Relaxed structures: PtPdSi2

The amount of As in strained PtPdSi2 was varied, by putting it in place of one Si atom (next to 4 Pd, 2 Pt and 2 Si) in cells of 32, 16 and 8 atoms. In each cell the atoms and the lattice normal to the strained plane relaxed.

PtPdSi2 (Pmc21), under +2.4% of biaxial strain in the (010) plane (on the ordered crystal's own axes), relaxed in PBEsol (VASP):
{"group": "Pmc2_1", "cell": {"a": 3.616, "b": 5.865, "c": 5.68}, "sites": [["Pd", "2a", 0, 0.0543, 0.4998], ["Pt", "2b", 0.5, 0.4379, 0.4998], ["Si", "2a", 0, 0.3355, 0.1794], ["Si", "2b", 0.5, 0.1669, 0.821]]}

PtPdSi2 (Pmc21), under +2.4% of biaxial strain in the (010) plane (on the ordered crystal's own axes), relaxed in LDA (GPAW):
{"group": "Pmc2_1", "cell": {"a": 3.616, "b": 5.797, "c": 5.68}, "sites": [["Pd", "2a", 0, 0.0544, 0.4983], ["Pt", "2b", 0.5, 0.4382, 0.5014], ["Si", "2a", 0, 0.3364, 0.18], ["Si", "2b", 0.5, 0.165, 0.8203]]}

PtPdSi2 (Pmc21), under +2.4% of biaxial strain in the (010) plane (on the ordered crystal's own axes), relaxed in r2SCAN (VASP):
{"group": "Pmc2_1", "cell": {"a": 3.616, "b": 5.936, "c": 5.68}, "sites": [["Pd", "2a", 0, 0.0522, 0.4961], ["Pt", "2b", 0.5, 0.4392, 0.503], ["Si", "2a", 0, 0.3337, 0.1791], ["Si", "2b", 0.5, 0.1707, 0.8218]]}

PtPdSi2 (Pmc21), under +2.4% of biaxial strain in the (010) plane (on the ordered crystal's own axes), relaxed in PBE (CP2K):
{"group": "Pmc2_1", "cell": {"a": 3.616, "b": 6.012, "c": 5.68}, "sites": [["Pd", "2a", 0, 0.0534, 0.4991], ["Pt", "2b", 0.5, 0.4395, 0.5003], ["Si", "2a", 0, 0.3336, 0.18], ["Si", "2b", 0.5, 0.1698, 0.8207]]}

As substituting for Si (next to 4 Pd, 2 Pt and 2 Si) in PtPdSi2 (Pmc21), under +2.4% of biaxial strain in the (010) plane (on the ordered crystal's own axes), 6.25% As, relaxed in PBEsol (VASP):
32
Lattice="5.6845 0 5.896 5.6758 0 -5.8878 5.6801 7.2316 0.0041" pbc="T T T"
Pd 8.509 3.604 -5.568
Si 10.336 5.432 -4.89
Si 6.698 0.01 -3.912
Si 6.698 3.606 -3.912
Pt 8.564 1.808 -3.328
Pt 8.509 5.383 -3.289
Pt 5.632 1.808 -2.62
Pt 11.355 5.415 -2.58
Si 9.572 3.623 -1.971
Si 9.513 7.219 -1.978
As 7.502 1.808 -0.956
Si 7.496 5.439 -0.979
Si 13.176 5.408 -0.975
Pd 11.367 3.606 -0.309
Pd 5.65 3.658 -0.316
Pd 11.33 7.189 -0.312
Pd 2.833 0.012 0.32
Pd 8.56 3.704 0.363
Pd 14.24 7.144 0.367
Si 4.685 1.808 0.974
Si 10.327 1.808 0.996
Si 10.34 5.416 1.002
Si 6.705 3.62 1.972
Si 12.385 7.228 1.976
Pt 8.498 1.808 2.578
Pt 8.514 5.465 2.603
Pt 5.682 1.808 3.314
Pt 11.359 5.432 3.312
Si 9.518 3.628 3.914
Si 9.577 7.225 3.921
Si 7.505 1.808 4.903
Pd 5.691 0.01 5.579

As substituting for Si (next to 4 Pd, 2 Pt and 2 Si) in PtPdSi2 (Pmc21), under +2.4% of biaxial strain in the (010) plane (on the ordered crystal's own axes), 6.25% As, relaxed in PBE (CP2K):
32
Lattice="5.6838 0 6.0567 5.6765 0 -6.0495 5.6801 7.2316 0.0036" pbc="T T T"
Pd 8.504 3.606 -5.734
Si 10.334 5.433 -5.002
Si 6.704 0.009 -4.036
Si 6.704 3.607 -4.036
Pt 8.567 1.808 -3.42
Pt 8.512 5.383 -3.369
Pt 5.634 1.808 -2.716
Pt 11.357 5.418 -2.659
Si 9.574 3.621 -2.014
Si 9.523 7.22 -2.02
As 7.502 1.808 -1.003
Si 7.494 5.439 -1.028
Si 13.174 5.408 -1.024
Pd 11.36 3.604 -0.312
Pd 5.647 3.666 -0.309
Pd 11.327 7.182 -0.305
Pd 2.828 0.01 0.316
Pd 8.555 3.72 0.371
Pd 14.235 7.128 0.375
Si 4.685 1.808 1.017
Si 10.315 1.808 1.034
Si 10.337 5.414 1.051
Si 6.71 3.62 2.018
Si 12.391 7.227 2.021
Pt 8.501 1.808 2.658
Pt 8.516 5.465 2.684
Pt 5.686 1.808 3.397
Pt 11.361 5.429 3.394
Si 9.526 3.628 4.033
Si 9.577 7.227 4.039
Si 7.503 1.808 5.02
Pd 5.684 0.012 5.737

As substituting for Si (next to 4 Pd, 2 Pt and 2 Si) in PtPdSi2 (Pmc21), under +2.4% of biaxial strain in the (010) plane (on the ordered crystal's own axes), 12.5% As, relaxed in PBEsol (VASP):
16
Lattice="-5.6801 -3.6158 -0.0052 -5.6801 3.6158 -0.0052 -0.0054 3.6158 -5.9291" pbc="T T T"
Pd -2.811 3.524 -5.578
Pd -8.491 3.708 -5.583
Si -6.737 1.808 -4.934
Si -6.681 5.424 -4.945
Si -4.653 0.016 -3.955
Si -4.653 3.599 -3.955
Pt -8.553 1.808 -3.356
Pt -2.796 1.808 -3.317
Pt -5.742 1.808 -2.65
Pt -5.672 -1.808 -2.624
Si -7.494 0.02 -2.001
Si -7.494 3.596 -2.001
Si -3.864 -1.808 -1.015
As -3.876 1.808 -0.961
Pd -5.705 -0.053 -0.319
Pd -5.705 3.669 -0.319

As substituting for Si (next to 4 Pd, 2 Pt and 2 Si) in PtPdSi2 (Pmc21), under +2.4% of biaxial strain in the (010) plane (on the ordered crystal's own axes), 12.5% As, relaxed in PBE (CP2K):
16
Lattice="-5.6801 -3.6158 -0.0043 -5.6801 3.6158 -0.0043 -0.0043 3.6158 -6.0979" pbc="T T T"
Pd -2.813 3.502 -5.741
Pd -8.493 3.73 -5.746
Si -6.75 1.808 -5.055
Si -6.675 5.424 -5.064
Si -4.646 0.017 -4.08
Si -4.646 3.599 -4.08
Pt -8.553 1.808 -3.445
Pt -2.794 1.808 -3.401
Pt -5.668 -1.808 -2.708
Pt -5.745 1.808 -2.742
Si -7.488 0.02 -2.045
Si -7.488 3.595 -2.045
Si -3.864 -1.808 -1.07
As -3.879 1.808 -1.004
Pd -5.708 -0.066 -0.313
Pd -5.708 3.682 -0.313

As substituting for Si (next to 4 Pd, 2 Pt and 2 Si) in PtPdSi2 (Pmc21), under +2.4% of biaxial strain in the (010) plane (on the ordered crystal's own axes), 25% As, relaxed in PBEsol (VASP):
8
Lattice="0 -3.6158 0 -5.6801 0 -0.0116 -0.0123 0 -5.9903" pbc="T T T"
Pd -2.769 0 -5.595
Si -1.043 -1.808 -4.984
Si -4.648 0 -4.018
Pt -2.831 -1.808 -3.372
Pt -0.046 -1.808 -2.7
Si -1.812 0 -2.029
As -3.887 -1.808 -0.986
Pd -0.053 0 -0.311

As substituting for Si (next to 4 Pd, 2 Pt and 2 Si) in PtPdSi2 (Pmc21), under +2.4% of biaxial strain in the (010) plane (on the ordered crystal's own axes), 25% As, relaxed in LDA (GPAW):
8
Lattice="0 -3.6158 0 -5.6801 0 -0.0149 -0.0159 0 -5.9146" pbc="T T T"
Pd -2.775 0 -5.524
Si -1.053 -1.808 -4.936
Si -4.646 0 -3.966
Pt -2.822 -1.808 -3.324
Pt -0.041 -1.808 -2.672
Si -1.809 0 -2.008
As -3.898 -1.808 -0.963
Pd -0.061 0 -0.311

As substituting for Si (next to 4 Pd, 2 Pt and 2 Si) in PtPdSi2 (Pmc21), under +2.4% of biaxial strain in the (010) plane (on the ordered crystal's own axes), 25% As, relaxed in r2SCAN (VASP):
8
Lattice="0 -3.6158 0 -5.6801 0 -0.0079 -0.0082 0 -6.0758" pbc="T T T"
Pd -2.785 0 -5.677
Si -1.047 -1.808 -5.036
Si -4.644 0 -4.083
Pt -2.808 -1.808 -3.407
Pt -0.024 -1.808 -2.759
Si -1.804 0 -2.05
As -3.891 -1.808 -1.021
Pd -0.07 0 -0.294

As substituting for Si (next to 4 Pd, 2 Pt and 2 Si) in PtPdSi2 (Pmc21), under +2.4% of biaxial strain in the (010) plane (on the ordered crystal's own axes), 25% As, relaxed in PBE (CP2K):
8
Lattice="0 -3.6158 0 -5.6801 0 -0.0057 -0.0055 0 -6.1773" pbc="T T T"
Pd -2.773 0 -5.759
Si -1.046 -1.808 -5.119
Si -4.638 0 -4.15
Pt -2.828 -1.808 -3.47
Pt -0.041 -1.808 -2.803
Si -1.798 0 -2.082
As -3.882 -1.808 -1.042
Pd -0.057 0 -0.301
